Crystal record: HfPdZn4 (P6/mmm)

The starting structure is a calculated one from the Alexandria database (agm005834129).

Our DFT code relaxed the cell in r2SCAN, with our DFT code's soft PAW datasets, plane waves to 500 eV, Gaussian smearing of 0.1 eV. A copy was also relaxed with PBEsol (our DFT code).

Computing times, on virtual CPUs of a shared AMD EPYC server
Method | k-points | One run
r2SCAN (our DFT code) | 11×11×7 | 44 s on 1 CPU
PBEsol (our DFT code) | 11×11×7 | 24 s on 1 CPU
OFR2 (VASP) | 11×11×7 | not given
MS2 (GPAW) | 11×11×7 | not given
HSE06 (our DFT code) | 9×9×6 | 43 s on 6 CPUs
N12-SX (VASP) | 10×10×6 | not given
One run is the wall time to compute the 6-atom cell from scratch, at fixed geometry with those k-points, plus any analysis of its bands, orbitals and charges, which differs between methods. N12-SX (VASP) takes its exact exchange from every second k-point along each axis.

The plasma energy is the unscreened one, from the bands' slopes on the Fermi surface, which was sampled on a fine grid of its own, and not on the k-mesh. It is not the plasmon's energy, which is shifted by transitions between bands. Among metals that have been measured, Drude fits to optical data mostly come within 10% of such values for simple and noble metals. They are up to about 40% lower for transition metals and their compounds, and lower still for strongly correlated ones. The mean over directions is a root mean square. Spin-orbit coupling can matter with Hf: in tests on metals with 5d elements, it lowered the plasma energy by 5% typically and 17% at most. The resistivity is only the part that phonons cause in a perfect, ordered crystal, by the Boltzmann equation with harmonic phonons and no thermal expansion. In tests, half of 74 compounds measured 1.1 to 2 times r2SCAN's value, or 1.2 to 2.1 times PBEsol's, in part from their defects. A quarter measured more, carbides often several times as much, and a few about a third less than was computed. Spin-orbit coupling is left out, and can matter with Hf: in tests with Ta, W, Re, Ir and Pt, leaving it out put the resistivity 4 to 36% low. The mean over directions is the inverse of the mean conductivity, and is near a polycrystal's value.

Formation energy (eV/atom): r2SCAN gives −0.340, PBEsol gives −0.332
Volume per atom (Å³): r2SCAN gives 15.17, PBEsol gives 14.91
Resistivity from phonons at 300 K (mean over directions), in μΩ cm: r2SCAN gives 18.0, PBEsol gives 17.1
Drude plasma energy (mean over directions), in eV: r2SCAN gives 4.73, PBEsol gives 4.68

It has no band gap in r2SCAN. It has none in HSE06 or N12-SX either.

At 0 K, r2SCAN finds no imaginary vibration in a supercell of 192 atoms.

{"space_group": "P6/mmm (No. 191)", "abc_angstrom": [4.278, 4.278, 5.742], "angles": [90, 90, 120], "sites": [["Zn", "4h", 0.3333, 0.6667, 0.2639], ["Pd", "1b", 0, 0, 0.5], ["Hf", "1a", 0, 0, 0]]}